Computed properties of Ta3CuAu2Zn6 (Cmmm)

This crystal was modelled from TaCuZn2 (P4/mmm) by replacing 66.7% of the Cu by Au in an ordered pattern.

The geometry is from r2SCAN (our DFT code, 500 eV cutoff) under symmetry constraints. Values from the hybrid HSE06 (our DFT code), the machine-learned potential SevenNet-0 and BEEF-vdW (VASP) follow a separate relaxation.

Computing times, on virtual CPUs of a shared AMD EPYC server
Method | k-points | One run
r2SCAN (our DFT code) | 8×8×5 | 2.2 min on 1 CPU
BEEF-vdW (VASP) | 8×8×5 | not given
r2SCAN+rVV10 (our DFT code) | 8×8×5 | 69 s on 1 CPU
HSE06 (our DFT code) | 8×8×5 | 80 s on 12 CPUs
SevenNet-0 | n/a | under 1 s on 1 CPU
One run is the wall time to compute the 12-atom cell from scratch, at fixed geometry with those k-points, plus any analysis of its bands, orbitals and charges, which differs between methods.

HSE06 tends to make a metal's bands too wide and its moments too large, so a GGA is often nearer to measurement. BEEF-vdW is a GGA with nonlocal correlation for dispersion forces, fitted with surface chemistry in mind. The density of states is a broadened average over interpolated bands, and can be 20% or more from the value at the Fermi level itself.

data_Ta3CuAu2Zn6
_symmetry_space_group_name_H-M 'Cmmm'
_symmetry_Int_Tables_number 65
_cell_length_a 4.002
_cell_length_b 12.078
_cell_length_c 7.551
_cell_angle_alpha 90
_cell_angle_beta 90
_cell_angle_gamma 90
loop_
_atom_site_label
_atom_site_fract_x
_atom_site_fract_y
_atom_site_fract_z
Au1 0 0.1596 0.5
Cu1 0 0.5 0.5
Zn1 0 0.3358 0.2622
Zn2 0 0 0.2612
Ta1 0 0.1668 0
Ta2 0 0.5 0

Property | r2SCAN | HSE06 | SevenNet-0 | BEEF-vdW
Formation energy (eV/atom) | −0.104 | −0.109 | −0.171 | −0.053
Volume per atom (Å³) | 15.21 | 15.52 | 15.65 | 15.99
Bulk modulus (GPa) | 152 | n/a | n/a | n/a
Density of states within 0.4 eV of E_F (states/eV per atom) | 0.34 | 0.30 | n/a | 0.39
Shear modulus (GPa) | 58 | n/a | n/a | n/a
Debye temperature from elasticity (K) | 287 | n/a | n/a | n/a

It has no band gap in r2SCAN. It has none in HSE06 either.

At 0 K, PBEsol in our DFT code finds no imaginary vibration at the zone centre, though SevenNet-0 finds almost no stiffness against one strain. Its r2SCAN energy of mixing from TaCuZn2 and TaAuZn2 in the P4/mmm structure is −5 meV/atom.